Computed properties of MoNi (P4/mmm)

This crystal was derived from MoFe (P4/mmm; itself made from Fe by substitution) by replacing Fe by Ni.

We optimised the atoms and lattice with plane-wave PBE, keeping the symmetry. We then ran r2SCAN on the result. For comparison we relaxed it with the machine-learned potential MACE-MPA-0.

Computing times, on virtual CPUs of a shared Intel Xeon (Granite Rapids) server
Method | k-points | One run
PBE | 13×13×4 | 2.1 min on 2 CPUs
r2SCAN | 13×13×4 | 5.4 min on 1 CPU
MACE-MPA-0 | n/a | under 1 s on 1 CPU
One run is the wall time to compute the 6-atom cell from scratch, at fixed geometry with those k-points, plus any analysis of its bands, orbitals and charges, which differs between methods.

A machine-learned potential finds that this structure, once disturbed, distorts and gains at least 21 meV per atom. The density of states is a broadened average over interpolated bands, and can be 20% or more from the value at the Fermi level itself. The spins were started parallel, and another order may lie lower.

The crystal is tetragonal (P4/mmm). Its primitive cell in extended XYZ format, in Å:
6
Lattice="2.6365 0 0 0 2.6365 0 0 0 11.5739" pbc="T T T"
Ni 0 0 7.452
Ni 0 0 4.122
Ni 1.318 1.318 5.787
Mo 1.318 1.318 9.257
Mo 0 0 0
Mo 1.318 1.318 2.317

At 0 K, PBE finds no imaginary vibration at the zone centre, though MACE-MPA-0 finds almost no stiffness against one strain. In PBE it is unstable against its elements.

Property | Method and value
Formation energy (eV/atom) | PBE gives 0.086, MACE-MPA-0 gives 0.070
Spin moment per atom (μB) | PBE gives 0.04, r2SCAN gives 0.15
Volume per atom (Å³) | PBE gives 13.41, MACE-MPA-0 gives 13.40
Density of states at E_F (states/eV per atom) | PBE gives 1.04, r2SCAN gives 0.95
Highest phonon at Γ (cm⁻¹) | PBE gives 273, MACE-MPA-0 gives 239

It has no band gap in PBE, and the states at the Fermi level are mainly Ni d and Mo d. The force field EAM has no result, as it relaxes the crystal to another structure.